Relaxed structures: LaYAl2O6

In LaYAl2O6, every La atom was replaced by Sc or Lu. Each began in the structure of LaYAl2O6, and the atoms and the lattice relaxed within its symmetry.

LuYAl2O6 (P-3m1), unstable to distortion according to a learned potential, relaxed in PBEsol (VASP):
{"group": "P-3m1", "cell": {"a": 3.397, "c": 11.373}, "sites": [["Al", "2d", "1/3", "2/3", 0.2534], ["Lu", "1b", 0, 0, 0.5], ["O", "2c", 0, 0, 0.2537], ["O", "2d", "1/3", "2/3", 0.0932], ["O", "2d", "1/3", "2/3", 0.4129], ["Y", "1a", 0, 0, 0]]}

LuYAl2O6 (P-3m1), held on the lattice of LaYAl2O6, relaxed in PBEsol (VASP):
{"group": "P-3m1", "cell": {"a": 3.57, "c": 11.321}, "sites": [["Al", "2d", "1/3", "2/3", 0.2536], ["Lu", "1b", 0, 0, 0.5], ["O", "2c", 0, 0, 0.2541], ["O", "2d", "1/3", "2/3", 0.0914], ["O", "2d", "1/3", "2/3", 0.4148], ["Y", "1a", 0, 0, 0]]}
